Crystal record: ScNi2O4 (P-1)

The starting structure is that of YPd2O4 (I41/a), with Pd replaced by Ni, and Y replaced by Sc.

VASP relaxed the atoms and the lattice in PBE+U, with PBE PAW potentials (O, Sc_sv, Ni_pv), a 520 eV cutoff, Gaussian smearing of 0.05 eV, U = 6.2 eV on Ni d and 6×6×6 k-points along the computed cell's own vectors. r2SCAN was run once at that geometry, with no U, from the same starting spins. The spins are collinear and spin–orbit coupling is left out, so no moment has an orbital part. An atom's moment is the part within a sphere round it, so the atoms' moments needn't add up to the cell's. In a test, such moments on V to Ni lay typically 0.2 to 0.4 μB from measured ordered moments. In a test, a search of spin orders like the one below ended with antiparallel spins for three in four known antiferromagnets, and with parallel ones for seven in eight ferromagnets.

Computing times, on virtual CPUs of a shared server
Method | k-points | Work | Runs | Total CPU time
PBE+U (VASP) | 6×6×6 | 1 cell of 14 atoms, relaxed | 21 | 26 h
r2SCAN (VASP) | 6×6×6 | 1 cell of 14 atoms, fixed geometry | 1 | 1.9 h
A total includes any relaxation, mostly from another method's geometry, and further runs for band edges, spin states, other properties or references, whose cells and meshes can differ.

The PBE+U formation energy is against the pure elements, each relaxed by the same method but with no U on Ni. It includes the fitted corrections of Wang et al. (2021) that the Materials Project uses: −0.687 eV for each O and −2.541 eV for each Ni. In a test on known compounds, such values lay typically 0.05 eV per atom from measured enthalpies, and over 0.18 in one case of ten. It doesn't show whether the crystal is stable against other compounds.

The crystal is triclinic (P-1). Its 14-atom cell in fractional coordinates:
a, b, c = 6.146, 5.97, 6.056 Å; α, β, γ = 126.44°, 126.88°, 78.06°
O 0.3477 0.393 0.3514
O 0.7426 0.598 0.4553
O 0.1368 0.2983 0.5425
O 0.0513 0.9991 0.6627
O 0.397 0.8554 0.147
O 0.0021 0.6504 0.0431
O 0.6934 0.2493 0.8357
O 0.6079 0.9501 0.9558
Sc 0.7539 0.25 0.5063
Sc 0.9909 0.9984 0.9921
Ni 0.8724 0.6242 0.2492
Ni 0.3724 0.6242 0.2492
Ni 0.3724 0.6242 0.7492
Ni 0.3724 0.1242 0.7492

Spin moments in μB, in the same order of atoms:
PBE+U: −0.10 −0.06 −0.05 0.02 −0.10 −0.06 0.02 −0.05 0.00 0.00 0.04 1.14 1.14 0.06
r2SCAN: −0.01 −0.01 −0.01 0.00 −0.01 −0.01 0.00 −0.01 0.00 0.00 0.48 0.52 0.60 0.47

Net spin moment of the 14-atom cell: PBE+U gives 2.00 μB, r2SCAN gives 2.00 μB
Formation energy: PBE+U gives −1.911 eV/atom
Volume: PBE+U gives 9.93 Å³ per atom

In PBE+U the state given has parallel spins, and a gap at the computed k-points. Its spins started with sizes of 1 μB on Ni. The crystal was first relaxed from a start with parallel spins, and two other patterns of signs were then tried at that geometry. The first state was taken further. The nearest other had antiparallel spins that cancel, and lay 1 meV per atom of Ni above it. So small a difference leaves the true order open. The same was done from high starting moments on Ni, which ended 31 meV per atom higher, with up to 0.6 μB on Ni. While the symmetry was kept, the lowest of these states had partly filled d levels and no gap. So it was relaxed again with no symmetry, which lets the d orbitals fill otherwise. That lowered it by 31 meV per atom, and gave the structure and values here. The orders weren't compared again. Any distortions of under 0.02 Å were then averaged out. The crystal started in the space group I41/a and ended in P-1. That change may belong to this one state at 0 K, and need not be seen in a sample. r2SCAN reached another spin state than PBE+U did.